Relaxed structures: TaNbO5

One point defect at a time was put into TaNbO5: O vacancy (next to 1 Nb and 1 Ta); Nb-on-Ta antisite. The perfect cell has 28 atoms. Its lattice was held, and the atoms relaxed.

TaNbO5 (Pmc21), relaxed in PBE (VASP):
{"group": "Pmc2_1", "cell": {"a": 3.6, "b": 5.758, "c": 12.044}, "sites": [["Nb", "2b", 0.5, 0.404, 0.6413], ["O", "2a", 0, 0.0168, 0.885], ["O", "2a", 0, 0.4865, 0.1156], ["O", "2b", 0.5, 0.1564, 0.734], ["O", "2b", 0.5, 0.2497, 0.5002], ["O", "2b", 0.5, 0.3438, 0.2656], ["Ta", "2b", 0.5, 0.0938, 0.3581]]}

A neutral O vacancy (next to 1 Nb and 1 Ta) in TaNbO5 (Pmc21), 28-atom cell, spin-polarized, relaxed in PBE (VASP):
27
Lattice="-3.6004 5.7583 0 -3.6004 -5.7583 0 3.6004 0 12.0438" pbc="T T T"
O -5.401 -1.406 0.019
O -3.497 -2.855 1.249
O -3.703 2.903 1.249
Nb -1.8 3.362 1.672
Nb -1.8 -2.613 2.043
O -5.401 -1.078 2.895
O -1.8 -1.011 2.906
O -1.8 1.841 3.098
O -1.8 -4.018 3.275
Ta -1.8 0.468 4.348
Ta -5.401 0.303 4.481
O -3.566 -0.236 4.75
O -0.035 -0.236 4.75
O -1.8 -4.3 5.99
O -1.8 1.405 6.037
O 0.048 -2.66 7.295
O -0.048 3.098 7.295
Nb -1.8 -3.154 7.535
Nb -1.8 2.387 7.703
O 1.8 1.09 8.688
O -1.8 1.041 8.992
O -1.8 3.891 9.15
O -1.8 -1.814 9.187
Ta 1.8 -0.244 9.969
Ta -1.8 -0.465 10.39
O -3.711 -0.01 10.799
O 0.111 -0.01 10.799

A neutral Nb-on-Ta antisite in TaNbO5 (Pmc21), 28-atom cell, relaxed in PBE (VASP):
28
Lattice="-3.6004 5.7583 0 -3.6004 -5.7583 0 3.6004 0 12.0438" pbc="T T T"
O -5.401 -1.448 0.002
O -1.8 -1.423 0.009
O -3.599 -2.96 1.388
O -3.602 2.798 1.388
Nb -1.8 -2.327 1.7
Nb -1.8 3.422 1.704
O -5.401 -0.91 2.82
O -1.8 -0.911 2.826
O -1.8 -3.786 3.2
O -1.8 1.969 3.19
Ta -5.401 0.531 4.31
Ta -1.8 0.54 4.319
O -3.6 -0.101 4.639
O -0.001 -0.101 4.639
O -1.8 -4.338 6.03
O -1.8 1.454 6.015
O -0.008 -2.793 7.415
O 0.008 2.966 7.415
Nb -1.8 -3.436 7.715
Nb -1.8 2.336 7.725
O -1.8 0.914 8.827
O 1.8 0.914 8.855
O -1.8 -1.963 9.228
O -1.8 3.787 9.221
Nb -1.8 -0.552 10.345
Ta 1.8 -0.533 10.336
O -3.593 0.095 10.655
O -0.008 0.095 10.655
